Relaxed structures: In4TeSeS2

In a sheet of In4TeSeS2, every In atom was replaced by Al or Ga. Each began in the structure of In4TeSeS2, and the atoms and the in-plane lattice relaxed within its symmetry.

A sheet of In4TeSeS2, relaxed in r2SCAN (VASP):
8
Lattice="4.0383 0 0 0 6.9704 0 0 0 18.4494" pbc="T T F"
Te 2.019 3.491 6.492
Se 0 0.012 6.779
In 0 2.316 8.04
In 2.019 5.839 8.035
In 0 2.339 10.836
In 2.019 5.823 10.832
S 0 0.012 11.916
S 2.019 3.498 11.918

A sheet of In4TeSeS2, relaxed in PBEsol (GPAW):
8
Lattice="3.984 0 0 0 6.8767 0 0 0 18.4494" pbc="T T F"
Te 1.992 3.443 6.495
Se 0 0.013 6.767
In 1.992 5.76 8.046
In 0 2.287 8.056
In 0 2.307 10.821
In 1.992 5.744 10.813
S 0 0.01 11.924
S 1.992 3.451 11.926

A sheet of In4TeSeS2, relaxed in BLYP (SIESTA):
8
Lattice="4.2367 0 0 0 7.317 0 0 0 18.4494" pbc="T T F"
Te 2.118 3.668 6.453
Se 0 0.011 6.736
In 0 2.429 7.991
In 2.118 6.131 7.996
In 0 2.453 10.874
In 2.118 6.113 10.88
S 0 0.014 11.961
S 2.118 3.671 11.957

A sheet of Al4TeSeS2, relaxed in LAK (VASP):
8
Lattice="3.7926 0 0 0 6.5475 0 0 0 18.0432" pbc="T T F"
Te 1.896 3.28 6.519
Se 0 0.01 6.837
Al 0 2.161 7.949
Al 1.896 5.498 7.949
Al 0 2.198 10.542
Al 1.896 5.469 10.541
S 0 0.013 11.469
S 1.896 3.286 11.471

A sheet of Al4TeSeS2, relaxed in BLYP (SIESTA):
8
Lattice="3.8903 0 0 0 6.7149 0 0 0 18.0432" pbc="T T F"
Te 1.945 3.366 6.491
Se 0 0.009 6.793
Al 0 2.217 7.926
Al 1.945 5.638 7.933
Al 0 2.252 10.544
Al 1.945 5.609 10.549
S 0 0.013 11.521
S 1.945 3.369 11.518

A sheet of Ga4TeSeS2, relaxed in LAK (VASP):
8
Lattice="3.8425 0 0 0 6.6005 0 0 0 17.8932" pbc="T T F"
Te 1.921 3.333 6.488
Se 0 0.027 6.775
Ga 0 2.206 7.897
Ga 1.921 5.569 7.919
Ga 0 2.188 10.394
Ga 1.921 5.49 10.416
S 1.921 3.287 11.371
S 0 6.593 11.384

A sheet of Ga4TeSeS2, relaxed in BLYP (SIESTA):
8
Lattice="3.9466 0 0 0 6.8143 0 0 0 17.8932" pbc="T T F"
Te 1.973 3.414 6.472
Se 0 0.012 6.737
Ga 0 2.255 7.891
Ga 1.973 5.717 7.901
Ga 0 2.284 10.402
Ga 1.973 5.693 10.412
S 0 0.013 11.418
S 1.973 3.419 11.412
